Relaxed structures: GaBiTe2

In GaBiTe2, a fraction x of the Te atoms was replaced by Se. Every composition used one cell of 12 atoms with 6 of these sites, and the atoms and the lattice relaxed.

GaBiTe2 (C2/m), relaxed in r2SCAN (our DFT code):
{"group": "C2/m", "cell": {"a": 7.715, "b": 4.453, "c": 7.684, "beta": 109.55}, "sites": [["Bi", "2a", 0, 0, 0], ["Ga", "2d", 0, 0.5, 0.5], ["Te", "4i", 0.2478, 0, 0.7433]]}

GaBiTe2 (C2/m), relaxed in PBEsol (our DFT code):
{"group": "C2/m", "cell": {"a": 7.603, "b": 4.387, "c": 7.556, "beta": 109.58}, "sites": [["Bi", "2a", 0, 0, 0], ["Ga", "2d", 0, 0.5, 0.5], ["Te", "4i", 0.246, 0, 0.7379]]}

GaBiTe2 (C2/m), relaxed in SG4 (VASP):
{"group": "C2/m", "cell": {"a": 7.532, "b": 4.34, "c": 7.522, "beta": 109.42}, "sites": [["Bi", "2a", 0, 0, 0], ["Ga", "2d", 0, 0.5, 0.5], ["Te", "4i", 0.2446, 0, 0.7336]]}

GaBiTe2 (C2/m), relaxed in HISS (our DFT code):
{"group": "C2/m", "cell": {"a": 7.697, "b": 4.444, "c": 7.708, "beta": 109.43}, "sites": [["Bi", "2a", 0, 0, 0], ["Ga", "2d", 0, 0.5, 0.5], ["Te", "4i", 0.2499, 0.5, 0.2499]]}

GaBiTe2 (C2/m), relaxed in LDA (CP2K):
{"group": "C2/m", "cell": {"a": 7.543, "b": 4.347, "c": 7.536, "beta": 109.41}, "sites": [["Bi", "2a", 0, 0, 0], ["Ga", "2d", 0, 0.5, 0.5], ["Te", "4i", 0.2453, 0, 0.7355]]}

GaBiTeSe (Cm), relaxed in PBEsol (our DFT code):
{"group": "Cm", "cell": {"a": 7.363, "b": 12.869, "c": 7.361, "beta": 109.59}, "sites": [["Bi", "2a", 0.1801, 0.5, 0.0051], ["Bi", "4b", 0.162, 0.1652, 0.003], ["Ga", "2a", 0.1278, 0, 0.4879], ["Ga", "4b", 0.1759, 0.3278, 0.4847], ["Se", "2a", 0.4225, 0.5, 0.7557], ["Se", "4b", 0.4191, 0.3274, 0.2603], ["Te", "2a", 0.4274, 0, 0.2759], ["Te", "4b", 0.4142, 0.1617, 0.7397]]}

GaBiTeSe (Cm), relaxed in SG4 (VASP):
{"group": "Cm", "cell": {"a": 7.308, "b": 12.805, "c": 7.308, "beta": 109.78}, "sites": [["Bi", "2a", 0.1508, 0.5, 0.9914], ["Bi", "4b", 0.1721, 0.1658, 0.9978], ["Ga", "2a", 0.2068, 0, 0.513], ["Ga", "4b", 0.1533, 0.3304, 0.5101], ["Se", "2a", 0.4157, 0, 0.2521], ["Se", "4b", 0.4135, 0.1739, 0.7377], ["Te", "2a", 0.4071, 0.5, 0.7235], ["Te", "4b", 0.4209, 0.3395, 0.2645]]}

GaBiTeSe (Cm), relaxed in HISS (our DFT code):
{"group": "Cm", "cell": {"a": 7.443, "b": 13.041, "c": 7.619, "beta": 109.04}, "sites": [["Bi", "2a", 0.1745, 0.5, 0.996], ["Bi", "4b", 0.1636, 0.1638, 0.0067], ["Ga", "2a", 0.1294, 0, 0.4847], ["Ga", "4b", 0.1672, 0.3219, 0.4709], ["Se", "2a", 0.4336, 0.5, 0.7867], ["Se", "4b", 0.4179, 0.3257, 0.248], ["Te", "2a", 0.4232, 0, 0.2683], ["Te", "4b", 0.4209, 0.1622, 0.7566]]}

GaBiTeSe (Cm), relaxed in LDA (CP2K):
{"group": "Cm", "cell": {"a": 7.317, "b": 12.765, "c": 7.321, "beta": 109.47}, "sites": [["Bi", "2a", 0.1553, 0.5, 0.9966], ["Bi", "4b", 0.1718, 0.1648, 0.9981], ["Ga", "2a", 0.2083, 0, 0.5134], ["Ga", "4b", 0.1596, 0.3262, 0.5189], ["Se", "2a", 0.4093, 0, 0.2452], ["Se", "4b", 0.4119, 0.1717, 0.7343], ["Te", "2a", 0.4032, 0.5, 0.721], ["Te", "4b", 0.4186, 0.3375, 0.2606]]}

Ga3Bi3TeSe5 (Cm), relaxed in PBEsol (our DFT code):
{"group": "Cm", "cell": {"a": 7.254, "b": 12.579, "c": 7.211, "beta": 109.72}, "sites": [["Bi", "2a", 0.4964, 0.5, 0.0054], ["Bi", "4b", 0.0043, 0.3305, 0.0045], ["Ga", "2a", 0.0133, 0.5, 0.4922], ["Ga", "4b", 0.4891, 0.3245, 0.4926], ["Se", "2a", 0.2506, 0.5, 0.2602], ["Se", "4b", 0.2486, 0.3326, 0.7478], ["Se", "4b", 0.2557, 0.1619, 0.2605], ["Te", "2a", 0.2443, 0, 0.7316]]}

GaBiSe2 (C2/m), relaxed in r2SCAN (our DFT code):
{"group": "C2/m", "cell": {"a": 7.289, "b": 4.209, "c": 7.255, "beta": 109.59}, "sites": [["Bi", "2a", 0, 0, 0], ["Ga", "2d", 0, 0.5, 0.5], ["Se", "4i", 0.2495, 0, 0.7486]]}

GaBiSe2 (C2/m), relaxed in PBEsol (our DFT code):
{"group": "C2/m", "cell": {"a": 7.187, "b": 4.149, "c": 7.139, "beta": 109.64}, "sites": [["Bi", "2a", 0, 0, 0], ["Ga", "2d", 0, 0.5, 0.5], ["Se", "4i", 0.2471, 0, 0.7418]]}
